Monoclinic Lu2TaPO8 from first principles

Lu2TaPO8 was modelled from La2TaPO8 (Cm; itself made from LaTaO4 by substitution) by replacing La by Ce, then replacing Ce by Lu.

Method
Structure relaxed by PBE in a DFT program. Also run on that structure: the hybrid HSE06+D3(BJ). Relaxed separately: the machine-learned potential SevenNet-l3i5.

Computing times, on virtual CPUs of a shared Intel Xeon (Granite Rapids) server
Method | k-points | One run
PBE | 7×7×5 | 2.2 min on 2 CPUs
r2SCAN | 7×7×5 | 3 min on 1 CPU
HSE06+D3(BJ) | 4×4×3 | 7.5 min on 1 CPU
SevenNet-l3i5 | n/a | 2.6 s on 1 CPU
One run is the wall time to compute the 12-atom cell from scratch, at fixed geometry with those k-points, plus any analysis of its bands, orbitals and charges, which differs between methods.

A machine-learned potential finds that this structure, once disturbed, distorts and gains at least 38 meV per atom. The formation energy's elemental references include orthorhombic P.

Structure
data_Lu2TaPO8
_symmetry_space_group_name_H-M 'Cm'
_symmetry_Int_Tables_number 8
_cell_length_a 14.796
_cell_length_b 3.694
_cell_length_c 5.107
_cell_angle_alpha 90
_cell_angle_beta 93.66
_cell_angle_gamma 90
loop_
_atom_site_label
_atom_site_fract_x
_atom_site_fract_y
_atom_site_fract_z
O1 0.0942 0 0.2003
O2 0.8992 0 0.7305
O3 0.5 0 0.9459
O4 0.4636 0 0.4639
O5 0.3088 0 0.5559
O6 0.7082 0 0.1184
O7 0.3425 0 0.0217
O8 0.6463 0 0.6189
P1 0.4085 0 0.7635
Lu1 0.2001 0 0.853
Lu2 0.8474 0 0.3068
Ta1 0.5812 0 0.288

Stability
At 0 K, SevenNet-l3i5 finds it unstable, with imaginary vibration at the zone centre (down to 414i cm⁻¹).

Properties
Property | PBE | HSE06+D3(BJ) | SevenNet-l3i5
Band gap (eV) | 2.92 | 4.47 | n/a
Formation energy (eV/atom) | −2.776 | n/a | −2.851
Volume per atom (Å³) | 11.61 | n/a | 11.46
Harmonic-mean electron mass (m_e) | 1.305 | n/a | n/a

In PBE the gap is indirect; the valence edge is mainly O p; the conduction edge is mainly Ta d.